Computed properties of TaW2Mo2C5 (P3m1)

This crystal was derived from TaW2Mo2C5 (P3m1; itself made from WC by substitution) by rearranging the Mo and W atoms into a pattern of space group P3m1.

We optimised the atoms and lattice with plane-wave PBEsol in VASP, keeping the symmetry. For comparison we relaxed it with the machine-learned potential PET-MAD-S 1.6.

Computing times, on virtual CPUs of a shared server
Method | k-points | One run
PBEsol (VASP) | 12×12×1 | not given
r2SCAN (GPAW) | 12×12×1 | 23 min on 8 CPUs
PET-MAD-S 1.6 | n/a | under 1 s on 1 CPU
One run is the wall time to compute the 20-atom cell from scratch, at fixed geometry with those k-points, plus any analysis of its bands, orbitals and charges, which differs between methods.

The density of states is a broadened average over interpolated bands, and can be 20% or more from the value at the Fermi level itself. The formation energy's elemental references include diamond-cubic C. The k-mesh alone can make changes of about 3% in the density of states, so its trend here is hardly resolved.

Property | PBEsol | PET-MAD-S 1.6
Formation energy (eV/atom) | −0.235 | −0.247
Volume per atom (Å³) | 10.45 | 10.68
Bulk modulus (GPa) | n/a | 292
Density of states within 0.4 eV of E_F (states/eV per atom) | 0.30 | n/a

It has no band gap in PBEsol, and the states at the Fermi level are mainly Mo d, Ta d and W d.

At 0 K, PET-MAD-S 1.6 finds no imaginary vibration in a supercell of 80 atoms.

The crystal is trigonal (P3m1). Its primitive cell in extended XYZ format, in Å:
20
Lattice="1.4594 -2.5277 0 -2.9188 0 0 0 0 -28.3218" pbc="T T T"
C 0 -1.685 -12.806
C 0 -1.685 -26.995
C 0 -1.685 -9.813
C 0 -1.685 -23.999
C 0 -1.685 -7.044
C 0 -1.685 -21.207
C 0 -1.685 -4.254
C 0 -1.685 -18.391
C 0 -1.685 -1.463
C 0 -1.685 -15.577
Mo 0 0 -8.458
Mo 0 0 -2.854
Mo 0 0 -14.161
Mo 0 0 -5.656
W 0 0 -22.635
W 0 0 -16.976
W 0 0 -0.038
W 0 0 -19.805
Ta 0 0 -11.31
Ta 0 0 -25.496